Relaxed structures: HfTaW2C4

In HfTaW2C4, a fraction x of the Hf atoms was replaced by Zr. Every composition used one cell of 16 atoms with 2 of these sites, and the atoms and the lattice relaxed.

HfTaW2C4 (P-1), relaxed in r2SCAN (VASP):
{"group": "P-1", "cell": {"a": 3.138, "b": 5.431, "c": 5.491, "alpha": 80.97, "beta": 89.98, "gamma": 73.24}, "sites": [["C", "2i", 0.1336, 0.733, 0.8724], ["C", "2i", 0.3789, 0.2427, 0.6265], ["Hf", "1d", 0.5, 0, 0], ["Ta", "1b", 0, 0, 0.5], ["W", "2i", 0.2497, 0.4995, 0.2772]]}

HfTaW2C4 (P-1), relaxed in PBEsol (VASP):
{"group": "P-1", "cell": {"a": 3.123, "b": 5.4, "c": 5.459, "alpha": 80.7, "beta": 89.99, "gamma": 73.21}, "sites": [["C", "2i", 0.1342, 0.7318, 0.8739], ["C", "2i", 0.3778, 0.2446, 0.6253], ["Hf", "1d", 0.5, 0, 0], ["Ta", "1b", 0, 0, 0.5], ["W", "2i", 0.2495, 0.5004, 0.2733]]}

HfZrTa2W4C8 (P-1), relaxed in PBEsol (VASP):
{"group": "P-1", "cell": {"a": 5.407, "b": 6.257, "c": 6.301, "alpha": 60.24, "beta": 89.85, "gamma": 73.2}, "sites": [["C", "2i", 0.2437, 0.7516, 0.3749], ["C", "2i", 0.2467, 0.2498, 0.3772], ["C", "2i", 0.2693, 0.2446, 0.8728], ["C", "2i", 0.2706, 0.7475, 0.8729], ["Hf", "1a", 0, 0, 0], ["Ta", "1b", 0, 0, 0.5], ["Ta", "1g", 0, 0.5, 0.5], ["W", "2i", 0.4989, 0.9877, 0.2729], ["W", "2i", 0.4995, 0.4897, 0.2735], ["Zr", "1c", 0, 0.5, 0]]}

ZrTaW2C4 (P-1), relaxed in r2SCAN (VASP):
{"group": "P-1", "cell": {"a": 3.149, "b": 5.447, "c": 5.521, "alpha": 80.86, "beta": 89.98, "gamma": 73.22}, "sites": [["C", "2i", 0.1356, 0.729, 0.8699], ["C", "2i", 0.3781, 0.2442, 0.6231], ["Ta", "1b", 0, 0, 0.5], ["W", "2i", 0.2497, 0.4999, 0.2769], ["Zr", "1d", 0.5, 0, 0]]}

ZrTaW2C4 (P-1), relaxed in PBEsol (VASP):
{"group": "P-1", "cell": {"a": 3.133, "b": 5.414, "c": 5.481, "alpha": 80.62, "beta": 89.99, "gamma": 73.19}, "sites": [["C", "2i", 0.136, 0.7281, 0.8719], ["C", "2i", 0.3772, 0.2457, 0.6226], ["Ta", "1b", 0, 0, 0.5], ["W", "2i", 0.2492, 0.5012, 0.2733], ["Zr", "1d", 0.5, 0, 0]]}
